Crystal record: VCr2Mn3 (P4/mmm)

The starting structure is a calculated one from the Alexandria database (agm003439649).

The geometry is from r2SCAN (VASP, 500 eV cutoff) under symmetry constraints. Single-point runs followed with SOGGA (VASP). Values from PBEsol (VASP) and the machine-learned potential MACE-MPA-0 follow a separate relaxation.

Computing times, on virtual CPUs of a shared Intel Xeon server
Method | k-points | One run
r2SCAN (VASP) | 14×14×5 | not given
r2SCAN (GPAW) | 14×14×5 | 2.2 min on 8 CPUs
PBEsol (VASP) | 14×14×5 | not given
SOGGA (VASP) | 14×14×5 | not given
SCAN (VASP) | 14×14×5 | not given
MACE-MPA-0 | n/a | under 1 s on 1 CPU
One run is the wall time to compute the 6-atom cell from scratch, at fixed geometry with those k-points, plus any analysis of its bands, orbitals and charges, which differs between methods.

The properties listed below are for a state with no moment on Cr or Mn. The formation energy's elemental references include antiferromagnetic fcc Mn. SOGGA is a GGA for solids, which keeps the gradient expansion to second order. The density of states is a broadened average over interpolated bands, and can be 20% or more from the value at the Fermi level itself. The k-mesh alone can make changes of about 3% in the density of states, so its trend here is hardly resolved. A review of the runs doubts the formation energy from r2SCAN (VASP) and SCAN (VASP), as a missing or small moment may come from starting with too little spin, or none.

Method | Formation energy (eV/atom) | Volume per atom (Å³) | Bulk modulus (GPa) | Density of states at E_F (states/eV per atom)
r2SCAN | 0.231 | 11.13 | n/a | 1.22
PBEsol | −0.081 | 10.96 | n/a | 1.34
MACE-MPA-0 | −0.084 | 11.80 | 148 | n/a
SOGGA | n/a | n/a | n/a | 1.35

It has no band gap in r2SCAN, and the states at the Fermi level are mainly Cr d and Mn d.

At 0 K, MACE-MPA-0 finds no imaginary vibration in a supercell of 24 atoms. In r2SCAN it is unstable against its elements.

Tetragonal, P4/mmm (No. 123), with a = 2.813 Å, c = 8.434 Å
V 1a (0, 0, 0)
Cr 2g (0, 0, 0.335)
Mn 1d (1/2, 1/2, 1/2), 2h (1/2, 1/2, 0.171)